Ru2CoNiGe4 (Cm)

The starting structure is that of CoGe (C2/m), with 1/2 of the Co replaced by Ru and 1/4 of the Co replaced by Ni in one ordered arrangement.

How was it computed?
Structure relaxed by r2SCAN in our DFT code. Also run on that structure: the hybrid HSE06 (our DFT code). Relaxed separately: PBEsol (our DFT code) and the machine-learned potential PET-OMat-S.

Computing times, on virtual CPUs of a shared AMD EPYC server
Method | k-points | One run
r2SCAN (our DFT code) | 11×11×8 | 2.9 min on 2 CPUs
r2SCAN (VASP) | 11×11×8 | not given
PBEsol (our DFT code) | 11×11×8 | 2.4 min on 2 CPUs
r2SCAN (our DFT code, second run) | 11×11×8 | 1.8 min on 2 CPUs
HSE06 (our DFT code) | 10×10×8 | 2.2 min on 16 CPUs
HSEsol (our DFT code) | 10×10×8 | 3 min on 16 CPUs
PET-OMat-S | n/a | under 1 s on 1 CPU
One run is the wall time to compute the 8-atom cell from scratch, at fixed geometry with those k-points, plus any analysis of its bands, orbitals and charges, which differs between methods.

The properties listed below are for a state with no moment on Co or Ni. HSE06 tends to make a metal's bands too wide and its moments too large, so a GGA is often nearer to measurement. The density of states is a broadened average over interpolated bands, and can be 20% or more from the value at the Fermi level itself.

Where are the atoms?
The crystal is monoclinic (Cm). Its primitive cell in extended XYZ format, in Å:
8
Lattice="5.6971 -1.8698 -0.1633 5.6971 1.8698 -0.1633 -0.9228 0 5.3254" pbc="T T T"
Co 11.275 0 -0.301
Ni 2.029 0 1.452
Ge 9.19 0 0.745
Ge 1.4 0 4.525
Ge 6.205 0 1.192
Ge 4.2 0 3.754
Ru -0.255 0 2.805
Ru 8.304 0 3.162

What does the calculation predict?
Property | r2SCAN | HSE06 | PBEsol | PET-OMat-S
Formation energy (eV/atom) | −0.156 | n/a | −0.259 | −0.198
Volume per atom (Å³) | 14.11 | n/a | 13.94 | 14.48
Bulk modulus (GPa) | n/a | n/a | 178 | 157
Density of states at E_F (states/eV per atom) | 0.46 | 0.32 | 0.49 | n/a
Shear modulus (GPa) | n/a | n/a | 71 | 66
Debye temperature from elasticity (K) | n/a | n/a | 388 | 376
Highest phonon at Γ (cm⁻¹) | n/a | n/a | 307 | 296

It has no band gap in r2SCAN, and the states at the Fermi level are mainly Ru d and Co d. It has none in HSE06 or HSEsol either.

What is known of its stability?
At 0 K, PBEsol finds no imaginary vibration at the zone centre.